Relaxed structures: Sr2TiNbO6

One point defect at a time was put into Sr2TiNbO6: O vacancy; Sr vacancy. The perfect cell has 30 atoms. Its lattice was held, and the atoms relaxed.

A neutral O vacancy in Sr2TiNbO6 (Fm-3m), 30-atom cell, relaxed in PBEsol (Quantum ESPRESSO):
{"group": "Fmm2", "cell": {"a": 7.913, "b": 23.74, "c": 7.913}, "sites": [["Nb", "4a", 0, 0, 0.3319], ["Nb", "8c", 0, 0.1667, 0.8313], ["O", "4a", 0, 0, 0.079], ["O", "8c", 0, 0.0819, 0.8216], ["O", "8c", 0, 0.0829, 0.3429], ["O", "8c", 0, 0.1647, 0.0843], ["O", "8c", 0, 0.1682, 0.5803], ["O", "8c", 0, 0.2494, 0.3322], ["O", "8d", 0.248, 0, 0.8295], ["O", "16e", 0.2481, 0.1664, 0.3323], ["Sr", "8b", 0.25, 0.25, 0.0822], ["Sr", "16e", 0.2486, 0.0848, 0.082], ["Ti", "4a", 0, 0, 0.8326], ["Ti", "8c", 0, 0.167, 0.3333]]}

A neutral Sr vacancy in Sr2TiNbO6 (Fm-3m), 30-atom cell, relaxed in PBEsol (Quantum ESPRESSO):
{"group": "I-4m2", "cell": {"a": 5.596, "c": 23.74}, "sites": [["Nb", "2a", 0, 0, 0], ["Nb", "4e", 0, 0, 0.3308], ["O", "4e", 0, 0, 0.0832], ["O", "4e", 0, 0, 0.2494], ["O", "4e", 0, 0, 0.4178], ["O", "8g", 0.2487, 0.2487, 0.5], ["O", "16j", 0.2428, 0.2547, 0.8364], ["Sr", "2d", 0, 0.5, 0.75], ["Sr", "4f", 0, 0.5, 0.0881], ["Sr", "4f", 0, 0.5, 0.585], ["Ti", "2b", 0, 0, 0.5], ["Ti", "4e", 0, 0, 0.1684]]}
